Computed properties of Zr2TiPdTe8 (Pm)

The starting structure is that of PdTe2 (P-3m1), with 1/2 of the Pd replaced by Zr and 1/4 of the Pd replaced by Ti in one ordered arrangement.

How was it computed?
The geometry is from r2SCAN+rVV10 (our DFT code, 500 eV cutoff) under symmetry constraints. Single-point runs followed with the hybrid HSE06 (our DFT code). Values from rVV10 (our DFT code) follow a separate relaxation.

Computing times, on virtual CPUs of a shared AMD EPYC server
Method | k-points | One run
r2SCAN+rVV10 (our DFT code) | 5×8×2 | 2.3 min on 4 CPUs
r2SCAN+rVV10 (VASP) | 5×8×2 | not given
rVV10 (our DFT code) | 5×8×2 | 1.9 min on 2 CPUs
TM (VASP) | 5×8×2 | not given
r2SCAN (our DFT code) | 5×8×2 | 1.7 min on 1 CPU
HSE06 (our DFT code) | 5×8×2 | 2 min on 8 CPUs
One run is the wall time to compute the 12-atom cell from scratch, at fixed geometry with those k-points, plus any analysis of its bands, orbitals and charges, which differs between methods.

HSE06 tends to make a metal's bands too wide and its moments too large, so a GGA is often nearer to measurement. The density of states is a broadened average over interpolated bands, and can be 20% or more from the value at the Fermi level itself.

What does the calculation predict?
Property | Method and value
Formation energy (eV/atom) | r2SCAN+rVV10 gives −0.781, rVV10 gives −0.613
Volume per atom (Å³) | r2SCAN+rVV10 gives 28.98, rVV10 gives 29.66
Density of states within 0.4 eV of E_F (states/eV per atom) | r2SCAN+rVV10 gives 0.43, HSE06 gives 0.30, rVV10 gives 0.53

It has no band gap in r2SCAN+rVV10, and the states at the Fermi level are mainly Te p, Ti d and Zr d. It has none in HSE06 either.

Where are the atoms?
The crystal is monoclinic (Pm). Its primitive cell in fractional coordinates:
a, b, c = 6.613, 3.958, 13.288 Å; α, β, γ = 90°, 89.57°, 90°
Ti 0.9929 0.5 0.243
Zr 0.0052 0 0.998
Zr 0.0112 0.5 0.7354
Pd 0.993 0 0.5103
Te 0.7412 0 0.8294
Te 0.2741 0.5 0.9182
Te 0.7391 0.5 0.5753
Te 0.2856 0 0.6592
Te 0.7622 0 0.3413
Te 0.2064 0.5 0.4211
Te 0.7303 0.5 0.089
Te 0.2588 0 0.1799